Computed properties of Sc4Nb3VSi4 (I-42m)

Sc4Nb3VSi4 was derived from ScNbSi (P4/nmm) by replacing 25% of the Nb by V in an ordered pattern.

r2SCAN: meta-GGA DFT (our DFT code), gave the structure
PBEsol: plane-wave DFT (our DFT code), relaxed for itself
PBEsol+SOC: plane-wave DFT (VASP), at the r2SCAN geometry
MACE-MPA-0: machine-learned potential, relaxed for itself

Computing times, on virtual CPUs of a shared AMD EPYC server
Method | k-points | One run
r2SCAN (our DFT code) | 6×6×6 | 67 s on 1 CPU
PBEsol (our DFT code) | 6×6×6 | 38 s on 1 CPU
PBEsol+SOC (VASP) | 6×6×6 | not given
MACE-MPA-0 | n/a | under 1 s on 1 CPU
One run is the wall time to compute the 12-atom cell from scratch, at fixed geometry with those k-points, plus any analysis of its bands, orbitals and charges, which differs between methods.

The density of states is a broadened average over interpolated bands, and can be 20% or more from the value at the Fermi level itself.

The crystal is tetragonal (I-42m). Its primitive cell in extended XYZ format, in Å:
12
Lattice="-3.8547 3.8547 0 -3.8547 -3.8547 0 3.8547 0 7.3011" pbc="T T T"
Si 1.975 0 5.429
Si -1.975 0 5.429
Si -3.855 -1.975 1.872
Si -3.855 1.975 1.872
Sc -5.764 0 2.574
Sc -1.945 0 2.574
Sc 0 1.91 4.727
Sc 0 -1.91 4.727
V 0 0 0
Nb -3.855 0 0
Nb -1.927 -1.927 0
Nb -1.927 1.927 0

Property | r2SCAN | PBEsol | PBEsol+SOC | MACE-MPA-0
Formation energy (eV/atom) | −0.688 | −0.675 | n/a | −0.641
Volume per atom (Å³) | 18.08 | 17.58 | n/a | 17.96
Density of states within 0.4 eV of E_F (states/eV per atom) | 0.75 | 0.81 | 0.81 | n/a

It has no band gap in r2SCAN.

At 0 K, r2SCAN finds no imaginary vibration at the zone centre, though PBEsol finds it unstable against strain.